Relaxed structures: Sr2Ag3In

Hydrostatic pressure was applied to Sr2Ag3In. The atoms and the lattice relaxed at each pressure.

Sr2Ag3In (Cm), relaxed in vdW-DF2 (VASP):
{"group": "Cm", "cell": {"a": 11.741, "b": 5.052, "c": 8.123, "beta": 131.97}, "sites": [["Ag", "2a", 0.1121, 0.5, 0.3943], ["Ag", "2a", 0.1137, 0.5, 0.8299], ["Ag", "2a", 0.2858, 0, 0.99], ["In", "2a", 0.2802, 0, 0.5828], ["Sr", "2a", 0.4116, 0.5, 0.4075], ["Sr", "2a", 0.4884, 0.5, 0.9894]]}

Sr2Ag3In (Cm), relaxed in r2SCAN+SOC (our DFT code):
{"group": "Cm", "cell": {"a": 11.139, "b": 4.916, "c": 7.868, "beta": 132.29}, "sites": [["Ag", "2a", 0.1108, 0.5, 0.4195], ["Ag", "2a", 0.1141, 0.5, 0.8065], ["Ag", "2a", 0.29, 0, 0.9787], ["In", "2a", 0.2795, 0, 0.594], ["Sr", "2a", 0.3978, 0.5, 0.3967], ["Sr", "2a", 0.4997, 0.5, 0.9984]]}

Sr2Ag3In (Cm), relaxed in HSEsol+SOC (our DFT code):
{"group": "Cm", "cell": {"a": 11.058, "b": 4.837, "c": 7.828, "beta": 131.69}, "sites": [["Ag", "2a", 0.1089, 0.5, 0.4183], ["Ag", "2a", 0.1124, 0.5, 0.8013], ["Ag", "2a", 0.2921, 0, 0.9801], ["In", "2a", 0.2796, 0, 0.5972], ["Sr", "2a", 0.0028, 0, 0.0022], ["Sr", "2a", 0.396, 0.5, 0.3947]]}

Sr2Ag3In (Cm), relaxed in HSE06 (our DFT code):
{"group": "Cm", "cell": {"a": 11.29, "b": 4.907, "c": 7.971, "beta": 131.76}, "sites": [["Ag", "2a", 0.1098, 0.5, 0.4165], ["Ag", "2a", 0.1118, 0.5, 0.8045], ["Ag", "2a", 0.2915, 0, 0.9799], ["In", "2a", 0.2794, 0, 0.5953], ["Sr", "2a", 0.0012, 0, 0.0009], ["Sr", "2a", 0.3981, 0.5, 0.3967]]}

Sr2Ag3In (Cm), relaxed in rev-vdW-DF2 (CP2K):
{"group": "Cm", "cell": {"a": 11.203, "b": 4.929, "c": 7.8, "beta": 131.82}, "sites": [["Ag", "2a", 0.1112, 0.5, 0.4167], ["Ag", "2a", 0.1135, 0.5, 0.8071], ["Ag", "2a", 0.2892, 0, 0.9826], ["In", "2a", 0.2807, 0, 0.5935], ["Sr", "2a", 0.3988, 0.5, 0.3959], ["Sr", "2a", 0.4984, 0.5, 0.998]]}

Sr2Ag3In (Cm), at 1 GPa, relaxed in r2SCAN (our DFT code):
{"group": "Cm", "cell": {"a": 11.035, "b": 4.897, "c": 7.776, "beta": 132.03}, "sites": [["Ag", "2a", 0.1106, 0.5, 0.4197], ["Ag", "2a", 0.1142, 0.5, 0.806], ["Ag", "2a", 0.2904, 0, 0.9798], ["In", "2a", 0.2796, 0, 0.5942], ["Sr", "2a", 0.0005, 0, 0.999], ["Sr", "2a", 0.3965, 0.5, 0.3952]]}

Sr2Ag3In (Cm), at 1 GPa, relaxed in PBEsol (our DFT code):
{"group": "Cm", "cell": {"a": 10.884, "b": 4.836, "c": 7.609, "beta": 131.51}, "sites": [["Ag", "2a", 0.11, 0.5, 0.4185], ["Ag", "2a", 0.1136, 0.5, 0.8029], ["Ag", "2a", 0.2906, 0, 0.9827], ["In", "2a", 0.2805, 0, 0.5965], ["Sr", "2a", 0.0018, 0, 0.0006], ["Sr", "2a", 0.3953, 0.5, 0.3926]]}

Sr2Ag3In (Cm), at 1 GPa, relaxed in vdW-DF2 (VASP):
{"group": "Cm", "cell": {"a": 11.573, "b": 5.024, "c": 7.964, "beta": 131.49}, "sites": [["Ag", "2a", 0.1118, 0.5, 0.4], ["Ag", "2a", 0.1137, 0.5, 0.824], ["Ag", "2a", 0.2868, 0, 0.9903], ["In", "2a", 0.2804, 0, 0.5845], ["Sr", "2a", 0.4079, 0.5, 0.4037], ["Sr", "2a", 0.4911, 0.5, 0.9915]]}

Sr2Ag3In (Cm), at 1 GPa, relaxed in r2SCAN+SOC (our DFT code):
{"group": "Cm", "cell": {"a": 11.031, "b": 4.893, "c": 7.775, "beta": 132.03}, "sites": [["Ag", "2a", 0.1105, 0.5, 0.4197], ["Ag", "2a", 0.1142, 0.5, 0.8059], ["Ag", "2a", 0.2904, 0, 0.9799], ["In", "2a", 0.2795, 0, 0.5942], ["Sr", "2a", 0.0006, 0, 0.999], ["Sr", "2a", 0.3965, 0.5, 0.3952]]}

Sr2Ag3In (Cm), at 1 GPa, relaxed in HSEsol+SOC (our DFT code):
{"group": "Cm", "cell": {"a": 10.956, "b": 4.816, "c": 7.75, "beta": 131.56}, "sites": [["Ag", "2a", 0.1087, 0.5, 0.4185], ["Ag", "2a", 0.1127, 0.5, 0.8013], ["Ag", "2a", 0.2923, 0, 0.9808], ["In", "2a", 0.2796, 0, 0.5971], ["Sr", "2a", 0.0035, 0, 0.0025], ["Sr", "2a", 0.3949, 0.5, 0.3936]]}

Sr2Ag3In (Cm), at 1 GPa, relaxed in HSE06 (our DFT code):
{"group": "Cm", "cell": {"a": 11.175, "b": 4.875, "c": 7.883, "beta": 131.55}, "sites": [["Ag", "2a", 0.1093, 0.5, 0.4167], ["Ag", "2a", 0.112, 0.5, 0.8036], ["Ag", "2a", 0.292, 0, 0.9809], ["In", "2a", 0.2795, 0, 0.5957], ["Sr", "2a", 0.0023, 0, 0.0016], ["Sr", "2a", 0.3967, 0.5, 0.3953]]}

Sr2Ag3In (Cm), at 1 GPa, relaxed in rev-vdW-DF2 (CP2K):
{"group": "Cm", "cell": {"a": 11.099, "b": 4.902, "c": 7.711, "beta": 131.61}, "sites": [["Ag", "2a", 0.111, 0.5, 0.4167], ["Ag", "2a", 0.1135, 0.5, 0.8066], ["Ag", "2a", 0.2895, 0, 0.9834], ["In", "2a", 0.2807, 0, 0.5936], ["Sr", "2a", 0.3978, 0.5, 0.3948], ["Sr", "2a", 0.4993, 0.5, 0.9986]]}

Sr2Ag3In (Cm), at 2 GPa, relaxed in r2SCAN (our DFT code):
{"group": "Cm", "cell": {"a": 10.941, "b": 4.875, "c": 7.694, "beta": 131.8}, "sites": [["Ag", "2a", 0.1104, 0.5, 0.4197], ["Ag", "2a", 0.1142, 0.5, 0.8056], ["Ag", "2a", 0.2907, 0, 0.9809], ["In", "2a", 0.2796, 0, 0.5942], ["Sr", "2a", 0.0013, 0, 0.9994], ["Sr", "2a", 0.3956, 0.5, 0.394]]}

Sr2Ag3In (Cm), at 2 GPa, relaxed in PBEsol (our DFT code):
{"group": "Cm", "cell": {"a": 10.805, "b": 4.813, "c": 7.541, "beta": 131.33}, "sites": [["Ag", "2a", 0.1099, 0.5, 0.4181], ["Ag", "2a", 0.1137, 0.5, 0.8031], ["Ag", "2a", 0.2907, 0, 0.9836], ["In", "2a", 0.2805, 0, 0.5963], ["Sr", "2a", 0.0022, 0, 0.0009], ["Sr", "2a", 0.3947, 0.5, 0.3918]]}

Sr2Ag3In (Cm), at 2 GPa, relaxed in vdW-DF2 (VASP):
{"group": "Cm", "cell": {"a": 11.442, "b": 4.997, "c": 7.848, "beta": 131.2}, "sites": [["Ag", "2a", 0.1116, 0.5, 0.4037], ["Ag", "2a", 0.1136, 0.5, 0.82], ["Ag", "2a", 0.2876, 0, 0.9905], ["In", "2a", 0.2806, 0, 0.5856], ["Sr", "2a", 0.4052, 0.5, 0.401], ["Sr", "2a", 0.4932, 0.5, 0.993]]}

Sr2Ag3In (Cm), at 2 GPa, relaxed in r2SCAN+SOC (our DFT code):
{"group": "Cm", "cell": {"a": 10.937, "b": 4.872, "c": 7.692, "beta": 131.8}, "sites": [["Ag", "2a", 0.1103, 0.5, 0.4197], ["Ag", "2a", 0.1142, 0.5, 0.8056], ["Ag", "2a", 0.2907, 0, 0.9809], ["In", "2a", 0.2796, 0, 0.5942], ["Sr", "2a", 0.0013, 0, 0.9994], ["Sr", "2a", 0.3956, 0.5, 0.394]]}

Sr2Ag3In (Cm), at 2 GPa, relaxed in HSEsol+SOC (our DFT code):
{"group": "Cm", "cell": {"a": 10.861, "b": 4.801, "c": 7.678, "beta": 131.48}, "sites": [["Ag", "2a", 0.1088, 0.5, 0.4189], ["Ag", "2a", 0.113, 0.5, 0.8015], ["Ag", "2a", 0.2924, 0, 0.9813], ["In", "2a", 0.2796, 0, 0.5968], ["Sr", "2a", 0.0039, 0, 0.0025], ["Sr", "2a", 0.3941, 0.5, 0.3927]]}

Sr2Ag3In (Cm), at 2 GPa, relaxed in HSE06 (our DFT code):
{"group": "Cm", "cell": {"a": 11.07, "b": 4.851, "c": 7.802, "beta": 131.42}, "sites": [["Ag", "2a", 0.1092, 0.5, 0.4171], ["Ag", "2a", 0.1123, 0.5, 0.8032], ["Ag", "2a", 0.2922, 0, 0.9816], ["In", "2a", 0.2795, 0, 0.5957], ["Sr", "2a", 0.003, 0, 0.002], ["Sr", "2a", 0.3957, 0.5, 0.3942]]}

Sr2Ag3In (Cm), at 2 GPa, relaxed in rev-vdW-DF2 (CP2K):
{"group": "Cm", "cell": {"a": 11.011, "b": 4.877, "c": 7.635, "beta": 131.44}, "sites": [["Ag", "2a", 0.111, 0.5, 0.4166], ["Ag", "2a", 0.1134, 0.5, 0.8064], ["Ag", "2a", 0.2896, 0, 0.9842], ["In", "2a", 0.2808, 0, 0.5936], ["Sr", "2a", 0.3972, 0.5, 0.3941], ["Sr", "2a", 0.4999, 0.5, 0.999]]}

Sr2Ag3In (Cm), at 3 GPa, relaxed in r2SCAN (our DFT code):
{"group": "Cm", "cell": {"a": 10.859, "b": 4.855, "c": 7.621, "beta": 131.61}, "sites": [["Ag", "2a", 0.1103, 0.5, 0.4195], ["Ag", "2a", 0.1143, 0.5, 0.8055], ["Ag", "2a", 0.2909, 0, 0.9818], ["In", "2a", 0.2797, 0, 0.5942], ["Sr", "2a", 0.0018, 0, 0.9997], ["Sr", "2a", 0.3949, 0.5, 0.3931]]}

Sr2Ag3In (Cm), at 3 GPa, relaxed in PBEsol (our DFT code):
{"group": "Cm", "cell": {"a": 10.732, "b": 4.792, "c": 7.478, "beta": 131.19}, "sites": [["Ag", "2a", 0.1098, 0.5, 0.4177], ["Ag", "2a", 0.1138, 0.5, 0.8032], ["Ag", "2a", 0.2908, 0, 0.9842], ["In", "2a", 0.2806, 0, 0.5961], ["Sr", "2a", 0.0026, 0, 0.0012], ["Sr", "2a", 0.3943, 0.5, 0.3913]]}

Sr2Ag3In (Cm), at 3 GPa, relaxed in vdW-DF2 (VASP):
{"group": "Cm", "cell": {"a": 11.334, "b": 4.973, "c": 7.755, "beta": 131.03}, "sites": [["Ag", "2a", 0.1116, 0.5, 0.4054], ["Ag", "2a", 0.1137, 0.5, 0.8183], ["Ag", "2a", 0.2878, 0, 0.9906], ["In", "2a", 0.2807, 0, 0.586], ["Sr", "2a", 0.4039, 0.5, 0.3997], ["Sr", "2a", 0.4941, 0.5, 0.9937]]}

Sr2Ag3In (Cm), at 3 GPa, relaxed in r2SCAN+SOC (our DFT code):
{"group": "Cm", "cell": {"a": 10.855, "b": 4.852, "c": 7.619, "beta": 131.6}, "sites": [["Ag", "2a", 0.1102, 0.5, 0.4195], ["Ag", "2a", 0.1143, 0.5, 0.8055], ["Ag", "2a", 0.2909, 0, 0.9818], ["In", "2a", 0.2796, 0, 0.5942], ["Sr", "2a", 0.0018, 0, 0.9997], ["Sr", "2a", 0.3949, 0.5, 0.3931]]}

Sr2Ag3In (Cm), at 3 GPa, relaxed in HSEsol+SOC (our DFT code):
{"group": "Cm", "cell": {"a": 10.774, "b": 4.788, "c": 7.61, "beta": 131.38}, "sites": [["Ag", "2a", 0.1089, 0.5, 0.4193], ["Ag", "2a", 0.1133, 0.5, 0.8019], ["Ag", "2a", 0.2925, 0, 0.9817], ["In", "2a", 0.2795, 0, 0.5964], ["Sr", "2a", 0.0042, 0, 0.0025], ["Sr", "2a", 0.3935, 0.5, 0.392]]}

Sr2Ag3In (Cm), at 3 GPa, relaxed in HSE06 (our DFT code):
{"group": "Cm", "cell": {"a": 10.973, "b": 4.834, "c": 7.728, "beta": 131.31}, "sites": [["Ag", "2a", 0.1091, 0.5, 0.4174], ["Ag", "2a", 0.1125, 0.5, 0.8032], ["Ag", "2a", 0.2923, 0, 0.9822], ["In", "2a", 0.2795, 0, 0.5955], ["Sr", "2a", 0.0034, 0, 0.0021], ["Sr", "2a", 0.3949, 0.5, 0.3933]]}

Sr2Ag3In (Cm), at 3 GPa, relaxed in rev-vdW-DF2 (CP2K):
{"group": "Cm", "cell": {"a": 10.931, "b": 4.854, "c": 7.565, "beta": 131.29}, "sites": [["Ag", "2a", 0.1109, 0.5, 0.4164], ["Ag", "2a", 0.1134, 0.5, 0.8063], ["Ag", "2a", 0.2897, 0, 0.9848], ["In", "2a", 0.2808, 0, 0.5935], ["Sr", "2a", 0.0003, 0, 0.9993], ["Sr", "2a", 0.3967, 0.5, 0.3934]]}
